Relaxed structures: C18H16N2O4

Biaxial strain was applied to C18H16N2O4 in the (100) plane. Positive strain is tensile. The atoms and the rest of the lattice relaxed, so that the only stress is the imposed one.

C18H16N2O4 (P-1), relaxed in HSE06+D3 (VASP):
{"group": "P-1", "cell": {"a": 5.736, "b": 7.938, "c": 8.779, "alpha": 83.61, "beta": 75.97, "gamma": 79.73}, "sites": [["C", "2i", 0.0498, 0.7603, 0.8963], ["C", "2i", 0.0615, 0.5142, 0.7019], ["C", "2i", 0.1238, 0.9788, 0.4564], ["C", "2i", 0.1361, 0.4394, 0.1775], ["C", "2i", 0.1799, 0.9034, 0.3203], ["C", "2i", 0.2551, 0.7228, 0.7779], ["C", "2i", 0.2642, 0.5976, 0.676], ["C", "2i", 0.4326, 0.8576, 0.2309], ["C", "2i", 0.4785, 0.563, 0.5487], ["H", "2i", 0.0373, 0.873, 0.2714], ["H", "2i", 0.0395, 0.8563, 0.9771], ["H", "2i", 0.0556, 0.4141, 0.6295], ["H", "2i", 0.2672, 0.009, 0.5051], ["H", "2i", 0.2943, 0.5032, 0.1549], ["H", "2i", 0.3816, 0.2584, 0.9605], ["H", "2i", 0.391, 0.3497, 0.4657], ["H", "2i", 0.4038, 0.7942, 0.7634], ["N", "2i", 0.1437, 0.3176, 0.0822], ["O", "2i", 0.3886, 0.1091, 0.7324], ["O", "2i", 0.4428, 0.776, 0.1062]]}

C18H16N2O4 (P-1), relaxed in rVV10 (our DFT code):
{"group": "P-1", "cell": {"a": 5.74, "b": 7.812, "c": 8.726, "alpha": 82.29, "beta": 76.89, "gamma": 79.19}, "sites": [["C", "2i", 0.053, 0.7622, 0.8969], ["C", "2i", 0.0617, 0.5139, 0.7006], ["C", "2i", 0.1234, 0.9795, 0.4569], ["C", "2i", 0.1365, 0.4389, 0.1797], ["C", "2i", 0.18, 0.9023, 0.3204], ["C", "2i", 0.2585, 0.7236, 0.7793], ["C", "2i", 0.2665, 0.5975, 0.6763], ["C", "2i", 0.432, 0.8579, 0.2312], ["C", "2i", 0.4798, 0.5628, 0.55], ["H", "2i", 0.0366, 0.8701, 0.2712], ["H", "2i", 0.044, 0.8585, 0.9784], ["H", "2i", 0.0553, 0.4131, 0.6274], ["H", "2i", 0.2672, 0.012, 0.5061], ["H", "2i", 0.2957, 0.503, 0.1579], ["H", "2i", 0.3811, 0.2567, 0.962], ["H", "2i", 0.3869, 0.3505, 0.4623], ["H", "2i", 0.4085, 0.7953, 0.7657], ["N", "2i", 0.1431, 0.3159, 0.083], ["O", "2i", 0.3867, 0.109, 0.7313], ["O", "2i", 0.4403, 0.7766, 0.104]]}

C18H16N2O4 (P-1), -1% biaxial strain in the (100) plane, relaxed in HSE06+D3 (VASP):
{"group": "P-1", "cell": {"a": 5.784, "b": 7.895, "c": 8.678, "alpha": 83.74, "beta": 76.41, "gamma": 79.43}, "sites": [["C", "2i", 0.0451, 0.76, 0.8984], ["C", "2i", 0.0636, 0.513, 0.6993], ["C", "2i", 0.123, 0.9794, 0.4565], ["C", "2i", 0.1346, 0.4405, 0.1809], ["C", "2i", 0.1806, 0.9024, 0.3196], ["C", "2i", 0.2505, 0.7226, 0.7808], ["C", "2i", 0.2629, 0.5973, 0.6764], ["C", "2i", 0.4314, 0.8575, 0.2304], ["C", "2i", 0.477, 0.5632, 0.5497], ["H", "2i", 0.0322, 0.8559, 0.9814], ["H", "2i", 0.0407, 0.8696, 0.2697], ["H", "2i", 0.0607, 0.4125, 0.6249], ["H", "2i", 0.2637, 0.0119, 0.5064], ["H", "2i", 0.2903, 0.5047, 0.1605], ["H", "2i", 0.3818, 0.2599, 0.9618], ["H", "2i", 0.3952, 0.3488, 0.4623], ["H", "2i", 0.3967, 0.7945, 0.7688], ["N", "2i", 0.1454, 0.3183, 0.0833], ["O", "2i", 0.3926, 0.1072, 0.7316], ["O", "2i", 0.4436, 0.7743, 0.1047]]}

C18H16N2O4 (P-1), -1% biaxial strain in the (100) plane, relaxed in rVV10 (our DFT code):
{"group": "P-1", "cell": {"a": 5.795, "b": 7.735, "c": 8.637, "alpha": 82.28, "beta": 77.26, "gamma": 78.66}, "sites": [["C", "2i", 0.0478, 0.7616, 0.8992], ["C", "2i", 0.0642, 0.5123, 0.6979], ["C", "2i", 0.1226, 0.9801, 0.457], ["C", "2i", 0.1345, 0.4407, 0.1831], ["C", "2i", 0.1809, 0.902, 0.3193], ["C", "2i", 0.2534, 0.7233, 0.7825], ["C", "2i", 0.2652, 0.5969, 0.6768], ["C", "2i", 0.4308, 0.8583, 0.2301], ["C", "2i", 0.4778, 0.5633, 0.5509], ["H", "2i", 0.0355, 0.8584, 0.9827], ["H", "2i", 0.0403, 0.8681, 0.269], ["H", "2i", 0.0613, 0.4108, 0.6227], ["H", "2i", 0.2636, 0.0141, 0.5074], ["H", "2i", 0.2908, 0.5055, 0.1636], ["H", "2i", 0.3813, 0.258, 0.9641], ["H", "2i", 0.3934, 0.3477, 0.46], ["H", "2i", 0.4001, 0.796, 0.7713], ["N", "2i", 0.145, 0.3168, 0.0842], ["O", "2i", 0.3908, 0.1071, 0.7312], ["O", "2i", 0.4411, 0.7757, 0.1017]]}

C18H16N2O4 (P-1), -1% biaxial strain in the (100) plane, relaxed in r2SCAN+D3(BJ) (our DFT code):
{"group": "P-1", "cell": {"a": 5.791, "b": 7.741, "c": 8.601, "alpha": 82.06, "beta": 76.76, "gamma": 78.22}, "sites": [["C", "2i", 0.0464, 0.7598, 0.9003], ["C", "2i", 0.0643, 0.5135, 0.6986], ["C", "2i", 0.1224, 0.9797, 0.4566], ["C", "2i", 0.1344, 0.4391, 0.1821], ["C", "2i", 0.1806, 0.9021, 0.319], ["C", "2i", 0.2522, 0.7217, 0.7832], ["C", "2i", 0.2645, 0.5966, 0.6773], ["C", "2i", 0.4305, 0.8581, 0.2289], ["C", "2i", 0.4777, 0.5627, 0.551], ["H", "2i", 0.033, 0.8554, 0.984], ["H", "2i", 0.0404, 0.8692, 0.2696], ["H", "2i", 0.0618, 0.4133, 0.6233], ["H", "2i", 0.263, 0.0126, 0.5062], ["H", "2i", 0.2906, 0.5021, 0.1626], ["H", "2i", 0.382, 0.2576, 0.964], ["H", "2i", 0.394, 0.3496, 0.4601], ["H", "2i", 0.3986, 0.7928, 0.772], ["N", "2i", 0.1451, 0.317, 0.0832], ["O", "2i", 0.3931, 0.1081, 0.7333], ["O", "2i", 0.4414, 0.7764, 0.1016]]}

C18H16N2O4 (P-1), -2% biaxial strain in the (100) plane, relaxed in HSE06+D3 (VASP):
{"group": "P-1", "cell": {"a": 5.851, "b": 7.816, "c": 8.59, "alpha": 83.74, "beta": 76.54, "gamma": 79.27}, "sites": [["C", "2i", 0.0421, 0.759, 0.9014], ["C", "2i", 0.0657, 0.5118, 0.6967], ["C", "2i", 0.1219, 0.9803, 0.4569], ["C", "2i", 0.1325, 0.4416, 0.1841], ["C", "2i", 0.1821, 0.9024, 0.3184], ["C", "2i", 0.2473, 0.7218, 0.7845], ["C", "2i", 0.2622, 0.5964, 0.6772], ["C", "2i", 0.4309, 0.8579, 0.2299], ["C", "2i", 0.4758, 0.563, 0.5512], ["H", "2i", 0.0269, 0.8549, 0.9866], ["H", "2i", 0.0454, 0.868, 0.2671], ["H", "2i", 0.0654, 0.411, 0.6201], ["H", "2i", 0.2593, 0.0143, 0.5083], ["H", "2i", 0.2863, 0.5059, 0.166], ["H", "2i", 0.381, 0.2602, 0.9638], ["H", "2i", 0.3912, 0.7939, 0.7752], ["H", "2i", 0.3985, 0.3483, 0.4584], ["N", "2i", 0.1457, 0.3194, 0.0837], ["O", "2i", 0.3967, 0.1054, 0.7306], ["O", "2i", 0.4454, 0.7738, 0.1022]]}

C18H16N2O4 (P-1), -2% biaxial strain in the (100) plane, relaxed in rVV10 (our DFT code):
{"group": "P-1", "cell": {"a": 5.858, "b": 7.657, "c": 8.55, "alpha": 82.28, "beta": 77.38, "gamma": 78.54}, "sites": [["C", "2i", 0.0452, 0.761, 0.9021], ["C", "2i", 0.0663, 0.5112, 0.6957], ["C", "2i", 0.1217, 0.9806, 0.4574], ["C", "2i", 0.1325, 0.4414, 0.186], ["C", "2i", 0.1822, 0.9017, 0.3183], ["C", "2i", 0.2506, 0.7226, 0.7862], ["C", "2i", 0.2646, 0.5962, 0.6776], ["C", "2i", 0.4303, 0.8587, 0.2296], ["C", "2i", 0.4768, 0.5633, 0.5521], ["H", "2i", 0.031, 0.8577, 0.9878], ["H", "2i", 0.0448, 0.8663, 0.2665], ["H", "2i", 0.0656, 0.4094, 0.6186], ["H", "2i", 0.2596, 0.0158, 0.5095], ["H", "2i", 0.287, 0.5063, 0.1686], ["H", "2i", 0.3802, 0.2588, 0.9656], ["H", "2i", 0.3953, 0.7954, 0.7775], ["H", "2i", 0.3965, 0.3471, 0.4564], ["N", "2i", 0.1451, 0.3173, 0.0845], ["O", "2i", 0.3948, 0.1051, 0.7301], ["O", "2i", 0.4431, 0.7745, 0.0999]]}

C18H16N2O4 (P-1), -2% biaxial strain in the (100) plane, relaxed in r2SCAN+D3(BJ) (our DFT code):
{"group": "P-1", "cell": {"a": 5.847, "b": 7.664, "c": 8.514, "alpha": 82.06, "beta": 76.97, "gamma": 78.05}, "sites": [["C", "2i", 0.0436, 0.7593, 0.9029], ["C", "2i", 0.0665, 0.5121, 0.6964], ["C", "2i", 0.1216, 0.9802, 0.457], ["C", "2i", 0.1323, 0.4401, 0.1849], ["C", "2i", 0.1818, 0.9018, 0.3181], ["C", "2i", 0.2492, 0.7211, 0.7866], ["C", "2i", 0.264, 0.5957, 0.6783], ["C", "2i", 0.4299, 0.8583, 0.2284], ["C", "2i", 0.4766, 0.5628, 0.5521], ["H", "2i", 0.0281, 0.8551, 0.9886], ["H", "2i", 0.0446, 0.8675, 0.2672], ["H", "2i", 0.0663, 0.4114, 0.6193], ["H", "2i", 0.2592, 0.0144, 0.5082], ["H", "2i", 0.2867, 0.5035, 0.1674], ["H", "2i", 0.3813, 0.2582, 0.9655], ["H", "2i", 0.3934, 0.7925, 0.7777], ["H", "2i", 0.3973, 0.3488, 0.4568], ["N", "2i", 0.1456, 0.3175, 0.0837], ["O", "2i", 0.3968, 0.1067, 0.7321], ["O", "2i", 0.443, 0.7758, 0.0995]]}

C18H16N2O4 (P-1), -3% biaxial strain in the (100) plane, relaxed in rVV10 (our DFT code):
{"group": "P-1", "cell": {"a": 5.93, "b": 7.58, "c": 8.462, "alpha": 82.27, "beta": 77.43, "gamma": 78.47}, "sites": [["C", "2i", 0.0425, 0.7606, 0.9048], ["C", "2i", 0.0689, 0.5099, 0.6936], ["C", "2i", 0.1207, 0.9811, 0.4579], ["C", "2i", 0.13, 0.4423, 0.1888], ["C", "2i", 0.1839, 0.9016, 0.3173], ["C", "2i", 0.2476, 0.7221, 0.7896], ["C", "2i", 0.2641, 0.5955, 0.6785], ["C", "2i", 0.4298, 0.8592, 0.2293], ["C", "2i", 0.4758, 0.5633, 0.5534], ["H", "2i", 0.026, 0.8575, 0.9925], ["H", "2i", 0.0499, 0.8649, 0.2637], ["H", "2i", 0.0706, 0.4074, 0.6146], ["H", "2i", 0.2551, 0.0174, 0.5119], ["H", "2i", 0.2824, 0.5075, 0.1736], ["H", "2i", 0.3793, 0.2595, 0.9669], ["H", "2i", 0.3901, 0.7951, 0.7834], ["H", "2i", 0.3997, 0.3464, 0.4526], ["N", "2i", 0.1452, 0.3178, 0.085], ["O", "2i", 0.3989, 0.1034, 0.7288], ["O", "2i", 0.4453, 0.7737, 0.098]]}

C18H16N2O4 (P-1), -3% biaxial strain in the (100) plane, relaxed in r2SCAN+D3(BJ) (our DFT code):
{"group": "P-1", "cell": {"a": 5.912, "b": 7.586, "c": 8.427, "alpha": 82.06, "beta": 77.09, "gamma": 77.91}, "sites": [["C", "2i", 0.0407, 0.7591, 0.9054], ["C", "2i", 0.0692, 0.5108, 0.6943], ["C", "2i", 0.1208, 0.9807, 0.4574], ["C", "2i", 0.1298, 0.4411, 0.1877], ["C", "2i", 0.1834, 0.9015, 0.3171], ["C", "2i", 0.2461, 0.7208, 0.7899], ["C", "2i", 0.2635, 0.5952, 0.679], ["C", "2i", 0.4296, 0.8588, 0.2279], ["C", "2i", 0.4756, 0.5629, 0.5533], ["H", "2i", 0.0229, 0.8551, 0.9932], ["H", "2i", 0.0494, 0.8658, 0.2646], ["H", "2i", 0.0714, 0.4094, 0.6153], ["H", "2i", 0.2551, 0.0161, 0.5104], ["H", "2i", 0.2821, 0.5048, 0.1724], ["H", "2i", 0.3803, 0.259, 0.9669], ["H", "2i", 0.3881, 0.7926, 0.7834], ["H", "2i", 0.4009, 0.3477, 0.4532], ["N", "2i", 0.1457, 0.3179, 0.0842], ["O", "2i", 0.4006, 0.1049, 0.7309], ["O", "2i", 0.4451, 0.775, 0.0976]]}

C18H16N2O4 (P-1), -3% biaxial strain in the (100) plane, other dimensions held, relaxed in rVV10 (our DFT code):
{"group": "P-1", "cell": {"a": 5.727, "b": 7.579, "c": 8.463, "alpha": 82.28, "beta": 77.25, "gamma": 79.51}, "sites": [["C", "2i", 0.0446, 0.7639, 0.9038], ["C", "2i", 0.0609, 0.5106, 0.697], ["C", "2i", 0.1235, 0.9808, 0.4568], ["C", "2i", 0.1409, 0.4424, 0.1835], ["C", "2i", 0.1809, 0.9019, 0.3165], ["C", "2i", 0.2532, 0.7257, 0.7864], ["C", "2i", 0.2639, 0.5979, 0.6783], ["C", "2i", 0.432, 0.8577, 0.2257], ["C", "2i", 0.4789, 0.5649, 0.551], ["H", "2i", 0.0302, 0.8616, 0.9901], ["H", "2i", 0.0377, 0.8672, 0.2658], ["H", "2i", 0.0587, 0.4078, 0.6195], ["H", "2i", 0.2658, 0.0163, 0.5086], ["H", "2i", 0.3003, 0.5081, 0.1643], ["H", "2i", 0.3759, 0.2606, 0.9728], ["H", "2i", 0.39, 0.3437, 0.4606], ["H", "2i", 0.4026, 0.7997, 0.776], ["N", "2i", 0.1497, 0.3169, 0.0825], ["O", "2i", 0.3862, 0.1088, 0.7337], ["O", "2i", 0.4395, 0.7761, 0.0947]]}

C18H16N2O4 (P-1), -3% biaxial strain in the (100) plane, other dimensions held, relaxed in r2SCAN+D3(BJ) (our DFT code):
{"group": "P-1", "cell": {"a": 5.731, "b": 7.585, "c": 8.428, "alpha": 82.07, "beta": 76.82, "gamma": 78.74}, "sites": [["C", "2i", 0.0421, 0.762, 0.905], ["C", "2i", 0.0618, 0.5116, 0.6973], ["C", "2i", 0.1233, 0.9802, 0.4562], ["C", "2i", 0.1399, 0.4409, 0.1828], ["C", "2i", 0.1802, 0.9023, 0.316], ["C", "2i", 0.2508, 0.7241, 0.7872], ["C", "2i", 0.2631, 0.5975, 0.6787], ["C", "2i", 0.4308, 0.8573, 0.224], ["C", "2i", 0.4781, 0.5644, 0.5511], ["H", "2i", 0.0258, 0.8584, 0.9919], ["H", "2i", 0.0377, 0.8691, 0.266], ["H", "2i", 0.061, 0.4101, 0.6194], ["H", "2i", 0.2652, 0.0139, 0.5073], ["H", "2i", 0.2984, 0.5049, 0.1639], ["H", "2i", 0.378, 0.2605, 0.9725], ["H", "2i", 0.3925, 0.3453, 0.4608], ["H", "2i", 0.3987, 0.7968, 0.7769], ["N", "2i", 0.1501, 0.3172, 0.0815], ["O", "2i", 0.3895, 0.1099, 0.7367], ["O", "2i", 0.4388, 0.7766, 0.0943]]}
